Relaxed structures: Sc5InN6

In Sc5InN6, one N atom in 12 (site 3 of 4) was replaced by O or S. All runs used one cell of 24 atoms, in which the atoms and the lattice relaxed.

O substituting for N (site 3 of 4) in Sc5InN6 (Cmmm), 1 in 12, relaxed in PBEsol (VASP):
{"group": "C2/m", "cell": {"a": 8.999, "b": 9.03, "c": 7.098, "beta": 108.46}, "sites": [["In", "4g", 0, 0.2557, 0], ["N", "2b", 0, 0.5, 0], ["N", "4e", 0.25, 0.25, 0], ["N", "4i", 0.1666, 0, 0.668], ["N", "4i", 0.1676, 0.5, 0.6689], ["N", "8j", 0.0847, 0.2481, 0.3394], ["O", "2a", 0, 0, 0], ["Sc", "4i", 0.0839, 0.5, 0.3374], ["Sc", "4i", 0.0857, 0, 0.3411], ["Sc", "4i", 0.2454, 0.5, 0.0002], ["Sc", "8j", 0.1665, 0.2502, 0.6658]]}

S substituting for N (site 3 of 4) in Sc5InN6 (Cmmm), 1 in 12, relaxed in PBEsol (VASP):
{"group": "C2/m", "cell": {"a": 9.16, "b": 9.148, "c": 7.208, "beta": 108.48}, "sites": [["In", "4g", 0, 0.2655, 0], ["N", "2b", 0, 0.5, 0], ["N", "4e", 0.25, 0.25, 0], ["N", "4i", 0.1643, 0.5, 0.6664], ["N", "4i", 0.17, 0, 0.6694], ["N", "8j", 0.0857, 0.2501, 0.3434], ["S", "2a", 0, 0, 0], ["Sc", "4i", 0.0844, 0.5, 0.3439], ["Sc", "4i", 0.092, 0, 0.359], ["Sc", "4i", 0.2336, 0.5, 0.0003], ["Sc", "8j", 0.1666, 0.251, 0.6667]]}
